CrBi2SnO6 (R3)

This crystal was derived from CoBi2SnO6 (R3; itself made from BiAlO3 by substitution) by replacing Co by Cr.

VASP relaxed the cell in PBEsol, with PBE PAW potentials (O, Cr_pv, Sn_d, Bi_d), a 520 eV cutoff, Gaussian smearing of 0.1 eV. A copy was also relaxed with the machine-learned potential SevenNet-0.

Computing times, on virtual CPUs of a shared server
Method | k-points | One run
PBEsol (VASP) | 7×7×7 | 3 min on 6 CPUs
SevenNet-0 | n/a | under 1 s on 1 CPU
One run is the wall time to compute the 10-atom cell from scratch, at fixed geometry with those k-points, plus any analysis of its bands, orbitals and charges, which differs between methods.

A machine-learned potential finds that this structure, once disturbed, distorts and gains at least 12 meV per atom. The density of states is a broadened average over interpolated bands, and can be 20% or more from the value at the Fermi level itself. PBEsol often misses the gap of magnetic compounds like this one. The spins were started parallel, and another order may lie lower.

The crystal is trigonal (R3). Its primitive cell in fractional coordinates:
a, b, c = 5.668, 5.668, 5.668 Å; α, β, γ = 60.7°, 60.7°, 60.7°
O 0.5755 0.1044 0.9374
O 0.0588 0.4561 0.6169
O 0.9374 0.5755 0.1044
O 0.4561 0.6169 0.0588
O 0.6169 0.0588 0.4561
O 0.1044 0.9374 0.5755
Cr 0.7789 0.7789 0.7789
Sn 0.2728 0.2728 0.2728
Bi 0.0045 0.0045 0.0045
Bi 0.5016 0.5016 0.5016

At 0 K, SevenNet-0 finds almost no stiffness against one strain.

Method | Formation energy (eV/atom) | Spin moment per atom (μB) | Volume per atom (Å³) | Density of states at E_F (states/eV per atom)
PBEsol | −1.431 | 0.32 | 13.08 | 0.24
SevenNet-0 | n/a | n/a | 14.02 | n/a

It has no band gap in PBEsol.